Crystal record: Sc4PTe4 (I4/m)

This crystal was built from Sc4AsS4 (I4/m) by replacing S by Te, then replacing As by P.

How was it computed?
VASP relaxed the cell in r2SCAN, with PBE PAW potentials (P, Sc_sv, Te), a 450 eV cutoff, Gaussian smearing of 0.1 eV. A copy was also relaxed with PBEsol (VASP) and the machine-learned potential PET-OMat-S.

Computing times, on virtual CPUs of a shared Intel Xeon server
Method | k-points | One run
r2SCAN (VASP) | 6×6×6 | not given
r2SCAN (GPAW) | 6×6×6 | 18 min on 8 CPUs
PBEsol (VASP) | 6×6×6 | not given
MVS (VASP) | 6×6×6 | not given
rSCAN (VASP) | 6×6×6 | not given
PET-OMat-S | n/a | under 1 s on 1 CPU
One run is the wall time to compute the 9-atom cell from scratch, at fixed geometry with those k-points, plus any analysis of its bands, orbitals and charges, which differs between methods.

The formation energy's elemental references include orthorhombic P. The density of states is a broadened average over interpolated bands, and can be 20% or more from the value at the Fermi level itself.

Where are the atoms?
The crystal is tetragonal (I4/m). Its primitive cell in POSCAR format:
Sc4PTe4
1.0
-4.5047 4.5047 2.9597
4.5047 -4.5047 2.9597
4.5047 4.5047 -2.9597
Te Sc P
4 4 1
Direct
0.2024 0.593 0.7953
0.7976 0.407 0.2047
0.407 0.2024 0.6094
0.593 0.7976 0.3906
0.0911 0.2696 0.3607
0.9089 0.7304 0.6393
0.7304 0.0911 0.8216
0.2696 0.9089 0.1784
0 0 0

What does the calculation predict?
Formation energy (eV/atom): r2SCAN gives −1.403, PBEsol gives −1.220, PET-OMat-S gives −1.207
Volume per atom (Å³): r2SCAN gives 26.69, PBEsol gives 25.35, PET-OMat-S gives 26.58
Bulk modulus (GPa): PET-OMat-S gives 48
Density of states at E_F (states/eV per atom): r2SCAN gives 0.45, PBEsol gives 0.38

It has no band gap in r2SCAN, and the states at the Fermi level are mainly Sc d.

What is known of its stability?
At 0 K, PET-OMat-S finds no imaginary vibration in a supercell of 72 atoms.